Relaxed structures: Fe2P2O7

In Fe2P2O7, every P atom was replaced by As or Sb. Each began in the structure of Fe2P2O7, and the atoms and the lattice relaxed within its symmetry.

Fe2As2O7 (C2/m), held on the lattice of Fe2P2O7, spin-polarized, relaxed in PBEsol (doubtful):
{"group": "C2/m", "cell": {"a": 6.497, "b": 7.957, "c": 4.718, "beta": 100.81}, "sites": [["As", "4i", 0.2459, 0, 0.4144], ["Fe", "4g", 0, 0.2989, 0], ["O", "2c", 0, 0, 0.5], ["O", "4i", 0.089, 0.5, 0.2604], ["O", "8j", 0.2462, 0.1788, 0.2205]]}

Fe2As2O7 (C2/m), held on the lattice of Fe2P2O7, spin-polarized, relaxed in r2SCAN:
{"group": "C2/m", "cell": {"a": 6.527, "b": 8.019, "c": 4.701, "beta": 101.26}, "sites": [["As", "4i", 0.2421, 0, 0.4146], ["Fe", "4g", 0, 0.2992, 0], ["O", "2c", 0, 0, 0.5], ["O", "4i", 0.0995, 0.5, 0.2632], ["O", "8j", 0.2497, 0.3258, 0.775]]}
